Relaxed structures: PtTeSe4

In PtTeSe4, every Pt atom was replaced by Ni or Pd. Each began in the structure of PtTeSe4, and the atoms and the lattice relaxed within its symmetry.

NiTeSe4 (P-1), relaxed in r2SCAN+rVV10:
{"group": "P-1", "cell": {"a": 3.698, "b": 6.027, "c": 6.544, "alpha": 100.15, "beta": 90.01, "gamma": 107.84}, "sites": [["Ni", "1a", 0, 0, 0], ["Se", "2i", 0.1358, 0.2722, 0.3306], ["Se", "2i", 0.38, 0.7594, 0.0881], ["Te", "1f", 0.5, 0, 0.5]]}

PdTeSe4 (started in C2/m), relaxed in r2SCAN+rVV10:
{"group": "P-1", "cell": {"a": 3.798, "b": 6.258, "c": 6.526, "alpha": 100.46, "beta": 90.0, "gamma": 107.63}, "sites": [["Pd", "1a", 0, 0, 0], ["Se", "2i", 0.1351, 0.2706, 0.3506], ["Se", "2i", 0.3763, 0.7521, 0.0923], ["Te", "1f", 0.5, 0, 0.5]]}

NiTeSe4 (P-1), held on the lattice of PtTeSe4, relaxed in rVV10:
{"group": "P-1", "cell": {"a": 3.888, "b": 6.258, "c": 6.8, "alpha": 101.16, "beta": 90.01, "gamma": 108.0}, "sites": [["Ni", "1a", 0, 0, 0], ["Se", "2i", 0.1304, 0.2623, 0.3311], ["Se", "2i", 0.3836, 0.766, 0.0818], ["Te", "1f", 0.5, 0, 0.5]]}

NiTeSe4 (P-1), held on the lattice of PtTeSe4, relaxed in r2SCAN+rVV10:
{"group": "P-1", "cell": {"a": 3.798, "b": 6.319, "c": 6.593, "alpha": 100.58, "beta": 90.02, "gamma": 107.47}, "sites": [["Ni", "1a", 0, 0, 0], ["Se", "2i", 0.1274, 0.2556, 0.3322], ["Se", "2i", 0.3858, 0.7719, 0.0848], ["Te", "1f", 0.5, 0, 0.5]]}
